Computed properties of KRbLaBiSe4 (P2/m)

This crystal was modelled from Rb2LaBiSe4 (P2/m) by replacing 50% of the Rb by K in an ordered pattern.

Method
r2SCAN: meta-GGA DFT (our DFT code), gave the structure
G0W0@HSE06: many-body GW (VASP), at the r2SCAN geometry
PBEsol: plane-wave DFT (our DFT code), relaxed for itself

Computing times, on virtual CPUs of a shared AMD EPYC server
Method | k-points | One run
r2SCAN (our DFT code) | 4×6×4 | 74 s on 1 CPU
PBEsol (our DFT code) | 4×6×4 | 44 s on 1 CPU
r2SCAN+D3(BJ)-ATM (our DFT code) | 4×6×4 | 43 s on 1 CPU
HSE06 (our DFT code) | 2×4×2 | 85 s on 1 CPU
DD-RSH-CAM (our DFT code) | 2×4×2 | 96 s on 1 CPU
G0W0@HSE06 (VASP) | 2×4×2 | not given
evGW0@r2SCAN (VASP) | 2×4×2 | not given
One run is the wall time to compute the 8-atom cell from scratch, at fixed geometry with those k-points, plus any analysis of its bands, orbitals and charges, which differs between methods. One run of DD-RSH-CAM (our DFT code) leaves out the run for its permittivity.

The G0W0@HSE06 gap is rough, as its basis and k-mesh aren't fully converged. Spin-orbit coupling is left out of the properties listed below, though the crystal holds Bi.

Structure
Monoclinic, P2/m (No. 10), with a = 7.588 Å, b = 4.384 Å, c = 8.228 Å, β = 107.9°
Se 2m (0.238, 0, 0.707), 2n (0.266, 1/2, 0.291)
K 1a (0, 0, 0)
Rb 1e (1/2, 1/2, 0)
La 1f (0, 1/2, 1/2)
Bi 1g (1/2, 0, 1/2)

Properties
Band gap (eV): r2SCAN gives 2.12, G0W0@HSE06 gives 2.83, PBEsol gives 1.79
Formation energy (eV/atom): r2SCAN gives −1.499, PBEsol gives −1.279
Volume per atom (Å³): r2SCAN gives 32.56, PBEsol gives 31.50
Mean static permittivity: PBEsol gives 24.3
Bulk modulus (GPa): PBEsol gives 35
Long-wavelength refractive index: r2SCAN gives 2.47, PBEsol gives 2.62

In r2SCAN the gap is indirect; the valence edge is mainly Se p. The self-consistent evGW0@r2SCAN in the program VASP gives a band gap of 2.80 eV.

Stability
At 0 K, r2SCAN finds no imaginary vibration at the zone centre, though the machine-learned potential PET-MAD-S 1.6 finds a vibration that is very soft or unstable. Its r2SCAN energy of mixing from Rb2LaBiSe4 and K2LaBiSe4 in the P2/m structure is +6 meV/atom.